Relaxed structures: NbW2S3Se3

In NbW2S3Se3, one Nb atom in 4 was replaced by V or Sb. All runs used one cell of 36 atoms, in which the atoms and the lattice relaxed.

NbW2S3Se3 (P3m1), relaxed in rVV10:
{"group": "P3m1", "cell": {"a": 3.335, "c": 19.011}, "sites": [["Nb", "1c", "2/3", "1/3", 0.3268], ["S", "1a", 0, 0, 0.2448], ["S", "1b", "1/3", "2/3", 0.0908], ["S", "1c", "2/3", "1/3", 0.5806], ["Se", "1a", 0, 0, 0.4204], ["Se", "1b", "1/3", "2/3", 0.9204], ["Se", "1c", "2/3", "1/3", 0.7511], ["W", "1a", 0, 0, 0.0104], ["W", "1b", "1/3", "2/3", 0.6609]]}

NbW2S3Se3 (P3m1), relaxed in HSE06+D3(BJ):
{"group": "P3m1", "cell": {"a": 3.229, "c": 18.087}, "sites": [["Nb", "1c", "2/3", "1/3", 0.6727], ["S", "1a", 0, 0, 0.9067], ["S", "1b", "1/3", "2/3", 0.7579], ["S", "1c", "2/3", "1/3", 0.4222], ["Se", "1a", 0, 0, 0.0829], ["Se", "1b", "1/3", "2/3", 0.5767], ["Se", "1c", "2/3", "1/3", 0.2459], ["W", "1a", 0, 0, 0.3388], ["W", "1b", "1/3", "2/3", 0.9901]]}

V substituting for Nb in NbW2S3Se3 (P3m1), 1 in 4, spin-polarized, relaxed in r2SCAN+D3(BJ):
{"group": "P3m1", "cell": {"a": 6.55, "c": 18.933}, "sites": [["Nb", "3d", 0.5003, 0.0007, 0.6737], ["S", "1a", 0, 0, 0.4184], ["S", "1b", "1/3", "2/3", 0.7554], ["S", "1c", "2/3", "1/3", 0.9096], ["S", "3d", 0.1667, 0.3335, 0.9098], ["S", "3d", 0.3246, 0.1623, 0.7529], ["S", "3d", 0.5001, 0.0001, 0.4185], ["Se", "1a", 0, 0, 0.2498], ["Se", "1b", "1/3", "2/3", 0.581], ["Se", "1c", "2/3", "1/3", 0.0783], ["Se", "3d", 0, 0.5, 0.2498], ["Se", "3d", 0.1666, 0.3332, 0.0784], ["Se", "3d", 0.3263, 0.1632, 0.5826], ["V", "1a", 0, 0, 0.6731], ["W", "1b", "1/3", "2/3", 0.9896], ["W", "1c", "2/3", "1/3", 0.3387], ["W", "3d", 0.1667, 0.3333, 0.3387], ["W", "3d", 0.3333, 0.1667, 0.9895]]}

V substituting for Nb in NbW2S3Se3 (P3m1), 1 in 4, spin-polarized, relaxed in rVV10:
{"group": "P3m1", "cell": {"a": 6.649, "c": 19.011}, "sites": [["Nb", "3d", 0.5009, 0.0018, 0.6738], ["S", "1a", 0, 0, 0.4198], ["S", "1b", "1/3", "2/3", 0.7553], ["S", "1c", "2/3", "1/3", 0.9084], ["S", "3d", 0.1667, 0.3334, 0.9086], ["S", "3d", 0.3232, 0.1616, 0.7533], ["S", "3d", 0.5001, 0.0001, 0.4199], ["Se", "1a", 0, 0, 0.2489], ["Se", "1b", "1/3", "2/3", 0.5804], ["Se", "1c", "2/3", "1/3", 0.0793], ["Se", "3d", 0, 0.5, 0.249], ["Se", "3d", 0.1666, 0.3332, 0.0794], ["Se", "3d", 0.3262, 0.1631, 0.5815], ["V", "1a", 0, 0, 0.6735], ["W", "1b", "1/3", "2/3", 0.9892], ["W", "1c", "2/3", "1/3", 0.3393], ["W", "3d", 0.1667, 0.3333, 0.3393], ["W", "3d", 0.3333, 0.1667, 0.9891]]}

V substituting for Nb in NbW2S3Se3 (P3m1), 1 in 4, spin-polarized, relaxed in HSE06+D3(BJ):
{"group": "P3m1", "cell": {"a": 6.44, "c": 18.186}, "sites": [["Nb", "3d", 0.5004, 0.0009, 0.6735], ["S", "1a", 0, 0, 0.4212], ["S", "1b", "1/3", "2/3", 0.7585], ["S", "1c", "2/3", "1/3", 0.9069], ["S", "3d", 0.1668, 0.3336, 0.9072], ["S", "3d", 0.3251, 0.1626, 0.756], ["S", "3d", 0.5001, 0.0002, 0.4214], ["Se", "1a", 0, 0, 0.2456], ["Se", "1b", "1/3", "2/3", 0.5772], ["Se", "1c", "2/3", "1/3", 0.0827], ["Se", "3d", 0, 0.5, 0.2455], ["Se", "3d", 0.1666, 0.3331, 0.0828], ["Se", "3d", 0.3262, 0.1631, 0.579], ["V", "1a", 0, 0, 0.6731], ["W", "1b", "1/3", "2/3", 0.9905], ["W", "1c", "2/3", "1/3", 0.3381], ["W", "3d", 0.1667, 0.3334, 0.3381], ["W", "3d", 0.3334, 0.1667, 0.9903]]}

Sb substituting for Nb in NbW2S3Se3 (P3m1), 1 in 4, relaxed in r2SCAN+D3(BJ):
{"group": "P3m1", "cell": {"a": 6.61, "c": 19.022}, "sites": [["Nb", "3d", 0.5055, 0.011, 0.673], ["S", "1a", 0, 0, 0.4161], ["S", "1b", "1/3", "2/3", 0.7523], ["S", "1c", "2/3", "1/3", 0.9125], ["S", "3d", 0.0003, 0.5001, 0.4161], ["S", "3d", 0.1668, 0.3337, 0.9123], ["S", "3d", 0.3509, 0.1755, 0.7577], ["Sb", "1a", 0, 0, 0.6744], ["Se", "1a", 0, 0, 0.2492], ["Se", "1b", "1/3", "2/3", 0.5841], ["Se", "1c", "2/3", "1/3", 0.079], ["Se", "3d", 0.1666, 0.3333, 0.0791], ["Se", "3d", 0.3553, 0.1776, 0.5773], ["Se", "3d", 0.5, 0.0001, 0.2493], ["W", "1b", "1/3", "2/3", 0.9913], ["W", "1c", "2/3", "1/3", 0.3372], ["W", "3d", 0.1666, 0.3333, 0.3372], ["W", "3d", 0.3331, 0.1666, 0.9912]]}

Sb substituting for Nb in NbW2S3Se3 (P3m1), 1 in 4, relaxed in rVV10:
{"group": "P3m1", "cell": {"a": 6.72, "c": 19.117}, "sites": [["Nb", "3d", 0.5052, 0.0105, 0.6732], ["S", "1a", 0, 0, 0.4168], ["S", "1b", "1/3", "2/3", 0.7528], ["S", "1c", "2/3", "1/3", 0.9118], ["S", "3d", 0.0003, 0.5002, 0.4167], ["S", "3d", 0.1668, 0.3337, 0.9116], ["S", "3d", 0.3544, 0.1772, 0.7589], ["Sb", "1a", 0, 0, 0.6757], ["Se", "1a", 0, 0, 0.2479], ["Se", "1b", "1/3", "2/3", 0.5831], ["Se", "1c", "2/3", "1/3", 0.0802], ["Se", "3d", 0.1667, 0.3333, 0.0803], ["Se", "3d", 0.3559, 0.178, 0.576], ["Se", "3d", 0.5, 0.0001, 0.248], ["W", "1b", "1/3", "2/3", 0.9912], ["W", "1c", "2/3", "1/3", 0.3372], ["W", "3d", 0.1666, 0.3333, 0.3372], ["W", "3d", 0.333, 0.1665, 0.9911]]}

Sb substituting for Nb in NbW2S3Se3 (P3m1), 1 in 4, relaxed in HSE06+D3(BJ):
{"group": "P3m1", "cell": {"a": 6.492, "c": 18.281}, "sites": [["Nb", "3d", 0.5051, 0.0102, 0.6724], ["S", "1a", 0, 0, 0.419], ["S", "1b", "1/3", "2/3", 0.7552], ["S", "1c", "2/3", "1/3", 0.9099], ["S", "3d", 0.0003, 0.5002, 0.4189], ["S", "3d", 0.1669, 0.3338, 0.9097], ["S", "3d", 0.3517, 0.1759, 0.761], ["Sb", "1a", 0, 0, 0.676], ["Se", "1a", 0, 0, 0.245], ["Se", "1b", "1/3", "2/3", 0.58], ["Se", "1c", "2/3", "1/3", 0.0835], ["Se", "3d", 0.1666, 0.3332, 0.0836], ["Se", "3d", 0.3557, 0.1779, 0.5731], ["Se", "3d", 0.5, 0.0001, 0.245], ["W", "1b", "1/3", "2/3", 0.9922], ["W", "1c", "2/3", "1/3", 0.3367], ["W", "3d", 0.1666, 0.3332, 0.3366], ["W", "3d", 0.3331, 0.1665, 0.9921]]}
